Relaxed structures: ScAu2Al

Films of ScAu2Al with (110) faces were cut to different thicknesses. Each has the bulk's composition, and bare surfaces. The in-plane lattice was held at the bulk's, and all atoms relaxed.

ScAu2Al (Fm-3m), relaxed in r2SCAN:
{"group": "Fm-3m", "cell": {"a": 6.549}, "sites": [["Al", "4b", 0, 0, 0.5], ["Au", "8c", 0.25, 0.25, 0.25], ["Sc", "4a", 0, 0, 0]]}

ScAu2Al (Fm-3m), relaxed in r2SCAN+D3(BJ):
{"group": "Fm-3m", "cell": {"a": 6.51}, "sites": [["Al", "4b", 0, 0, 0.5], ["Au", "8c", 0.25, 0.25, 0.25], ["Sc", "4a", 0, 0, 0]]}

The (110) surface of ScAu2Al (Fm-3m), 4.6 Å film, relaxed in r2SCAN:
8
Lattice="4.6307 0 0 0 6.5488 0 0 0 15.3011" pbc="T T F"
Au 0 1.548 6.529
Sc 2.315 3.274 6.465
Au 0 5.001 6.529
Al 2.315 0 6.706
Al 0 3.274 8.595
Sc 0 0 8.836
Au 2.315 1.727 8.772
Au 2.315 4.822 8.772

The (110) surface of ScAu2Al (Fm-3m), 4.6 Å film, relaxed in PBEsol:
8
Lattice="4.6021 0 0 0 6.5083 0 0 0 15.3011" pbc="T T F"
Sc 2.301 3.254 6.452
Au 0 1.538 6.55
Au 0 4.97 6.55
Al 2.301 0 6.694
Al 0 3.254 8.608
Sc 0 0 8.849
Au 2.301 1.716 8.751
Au 2.301 4.792 8.751

The (110) surface of ScAu2Al (Fm-3m), 4.6 Å film, relaxed in r2SCAN+D3(BJ):
8
Lattice="4.6031 0 0 0 6.5097 0 0 0 15.3011" pbc="T T F"
Sc 2.302 3.255 6.44
Au 0 1.535 6.531
Au 0 4.975 6.531
Al 2.302 0 6.695
Al 0 3.255 8.606
Au 2.302 1.72 8.77
Au 2.302 4.79 8.77
Sc 0 0 8.861

The (110) surface of ScAu2Al (Fm-3m), 6.9 Å film, relaxed in r2SCAN:
12
Lattice="4.6307 0 0 0 6.5488 0 0 0 17.6023" pbc="T T F"
Sc 2.315 3.274 6.394
Au 0 1.628 6.538
Au 0 4.921 6.538
Al 2.315 0 6.668
Sc 0 0 8.801
Au 2.315 1.781 8.801
Al 0 3.274 8.801
Au 2.315 4.768 8.801
Al 2.315 0 10.934
Au 0 1.628 11.064
Au 0 4.921 11.064
Sc 2.315 3.274 11.209

The (110) surface of ScAu2Al (Fm-3m), 6.9 Å film, relaxed in PBEsol:
12
Lattice="4.6021 0 0 0 6.5083 0 0 0 17.6023" pbc="T T F"
Sc 2.301 3.254 6.402
Au 0 1.621 6.562
Au 0 4.887 6.562
Al 2.301 0 6.675
Sc 0 0 8.801
Au 2.301 1.769 8.801
Al 0 3.254 8.801
Au 2.301 4.739 8.801
Al 2.301 0 10.927
Au 0 1.621 11.04
Au 0 4.887 11.04
Sc 2.301 3.254 11.2

The (110) surface of ScAu2Al (Fm-3m), 6.9 Å film, relaxed in r2SCAN+D3(BJ):
12
Lattice="4.6031 0 0 0 6.5097 0 0 0 17.6023" pbc="T T F"
Sc 2.302 3.255 6.386
Au 0 1.609 6.529
Au 0 4.901 6.529
Al 2.302 0 6.658
Sc 0 0 8.801
Au 2.302 1.768 8.801
Al 0 3.255 8.801
Au 2.302 4.742 8.801
Al 2.302 0 10.944
Au 0 1.609 11.073
Au 0 4.901 11.073
Sc 2.302 3.255 11.216

The (110) surface of ScAu2Al (Fm-3m), 9.2 Å film, relaxed in r2SCAN:
16
Lattice="4.6307 0 0 0 6.5488 0 0 0 19.9034" pbc="T T F"
Sc 2.315 3.274 6.373
Au 0 1.623 6.528
Au 0 4.926 6.528
Al 2.315 0 6.603
Au 2.315 1.714 8.749
Au 2.315 4.835 8.749
Sc 0 0 8.806
Al 0 3.274 8.798
Al 2.315 0 11.105
Sc 2.315 3.274 11.098
Au 0 1.56 11.154
Au 0 4.988 11.154
Al 0 3.274 13.3
Au 2.315 1.651 13.375
Au 2.315 4.898 13.375
Sc 0 0 13.53

The (110) surface of ScAu2Al (Fm-3m), 9.2 Å film, relaxed in PBEsol:
16
Lattice="4.6021 0 0 0 6.5083 0 0 0 19.9034" pbc="T T F"
Sc 2.301 3.254 6.38
Al 2.301 0 6.609
Au 0 1.616 6.567
Au 0 4.893 6.567
Au 2.301 1.701 8.743
Au 2.301 4.807 8.743
Sc 0 0 8.827
Al 0 3.254 8.819
Al 2.301 0 11.085
Sc 2.301 3.254 11.076
Au 0 1.553 11.161
Au 0 4.956 11.161
Au 2.301 1.639 13.336
Al 0 3.254 13.295
Au 2.301 4.87 13.336
Sc 0 0 13.523

The (110) surface of ScAu2Al (Fm-3m), 9.2 Å film, relaxed in r2SCAN+D3(BJ):
16
Lattice="4.6031 0 0 0 6.5097 0 0 0 19.9034" pbc="T T F"
Sc 2.302 3.255 6.369
Au 0 1.605 6.532
Au 0 4.905 6.532
Al 2.302 0 6.6
Sc 0 0 8.813
Au 2.302 1.704 8.751
Al 0 3.255 8.803
Au 2.302 4.806 8.751
Al 2.302 0 11.1
Sc 2.302 3.255 11.09
Au 0 1.551 11.153
Au 0 4.959 11.153
Al 0 3.255 13.303
Au 2.302 1.65 13.371
Au 2.302 4.86 13.371
Sc 0 0 13.534

The (110) surface of ScAu2Al (Fm-3m), 11.5 Å film, relaxed in r2SCAN:
20
Lattice="4.6307 0 0 0 6.5488 0 0 0 22.2045" pbc="T T F"
Sc 2.315 3.274 6.37
Au 0 1.6 6.542
Au 0 4.949 6.542
Al 2.315 0 6.598
Au 2.315 1.707 8.744
Al 0 3.274 8.726
Au 2.315 4.842 8.744
Sc 0 0 8.847
Al 2.315 0 11.102
Au 0 1.687 11.102
Sc 2.315 3.274 11.102
Au 0 4.862 11.102
Sc 0 0 13.357
Au 2.315 1.707 13.461
Al 0 3.274 13.478
Au 2.315 4.842 13.461
Al 2.315 0 15.606
Au 0 1.6 15.662
Au 0 4.949 15.662
Sc 2.315 3.274 15.835

The (110) surface of ScAu2Al (Fm-3m), 11.5 Å film, relaxed in PBEsol:
20
Lattice="4.6021 0 0 0 6.5083 0 0 0 22.2045" pbc="T T F"
Sc 2.301 3.254 6.389
Al 2.301 0 6.616
Au 0 1.593 6.576
Au 0 4.916 6.576
Au 2.301 1.697 8.756
Al 0 3.254 8.751
Au 2.301 4.811 8.756
Sc 0 0 8.86
Al 2.301 0 11.102
Au 0 1.675 11.102
Sc 2.301 3.254 11.102
Au 0 4.833 11.102
Sc 0 0 13.345
Au 2.301 1.697 13.448
Au 2.301 4.811 13.448
Al 0 3.254 13.453
Al 2.301 0 15.588
Au 0 1.593 15.628
Au 0 4.916 15.628
Sc 2.301 3.254 15.815

The (110) surface of ScAu2Al (Fm-3m), 11.5 Å film, relaxed in r2SCAN+D3(BJ):
20
Lattice="4.6031 0 0 0 6.5097 0 0 0 22.2045" pbc="T T F"
Sc 2.302 3.255 6.372
Au 0 1.583 6.549
Au 0 4.926 6.549
Al 2.302 0 6.601
Al 0 3.255 8.734
Au 2.302 1.697 8.756
Au 2.302 4.812 8.756
Sc 0 0 8.855
Al 2.302 0 11.102
Au 0 1.673 11.102
Sc 2.302 3.255 11.102
Au 0 4.837 11.102
Sc 0 0 13.349
Au 2.302 1.697 13.449
Au 2.302 4.812 13.449
Al 0 3.255 13.471
Al 2.302 0 15.604
Au 0 1.583 15.655
Au 0 4.926 15.655
Sc 2.302 3.255 15.832
